W3Ag (Immm)

The starting structure is that of W (Im-3m), with 1/4 of the W replaced by Ag in one ordered arrangement.

How was it computed?
We optimised the atoms and lattice with plane-wave r2SCAN in VASP, keeping the symmetry. For comparison we relaxed it with PBEsol (VASP) and the machine-learned potential PET-OMat-S.

Computing times, on virtual CPUs of a shared Intel Xeon server
Method | k-points | One run
r2SCAN (VASP) | 11×11×11 | not given
r2SCAN (GPAW) | 11×11×11 | 2.9 min on 8 CPUs
PBEsol (VASP) | 11×11×11 | not given
PET-OMat-S | n/a | under 1 s on 1 CPU
One run is the wall time to compute the 4-atom cell from scratch, at fixed geometry with those k-points, plus any analysis of its bands, orbitals and charges, which differs between methods.

The Fermi velocity is from interpolated bands, which at times puts it 10 to 20% too low. The density of states is a broadened average over interpolated bands, and can be 20% or more from the value at the Fermi level itself.

Where are the atoms?
The crystal is orthorhombic (Immm). Its primitive cell in extended XYZ format, in Å:
4
Lattice="-3.3028 0 0 0 4.467 0 1.6514 -2.2335 -4.4016" pbc="T T T"
Ag -1.651 2.234 0
W 0 0 0
W 0 2.234 -2.319
W -1.651 0 -2.083

What does the calculation predict?
Property | Method and value
Formation energy (eV/atom) | r2SCAN gives 0.606, PBEsol gives 0.542, PET-OMat-S gives 0.555
Volume per atom (Å³) | r2SCAN gives 16.23, PBEsol gives 15.94, PET-OMat-S gives 16.48
Bulk modulus (GPa) | PBEsol gives 264, PET-OMat-S gives 231
Density of states at E_F (states/eV per atom) | r2SCAN gives 0.62, PBEsol gives 0.65
Shear modulus (GPa) | PBEsol gives 90, PET-OMat-S gives 74
Debye temperature from elasticity (K) | PBEsol gives 305, PET-OMat-S gives 278
Highest phonon at Γ (cm⁻¹) | PBEsol gives 220, PET-OMat-S gives 213
Mean Fermi velocity (10⁵ m/s) | r2SCAN gives 4.3, PBEsol gives 4.1

It has no band gap in r2SCAN, and the states at the Fermi level are mainly W d. The force field EAM disagrees on the shear modulus, giving 113 GPa.

What is known of its stability?
At 0 K, PBEsol finds no imaginary vibration at the zone centre. In r2SCAN it is unstable against its elements.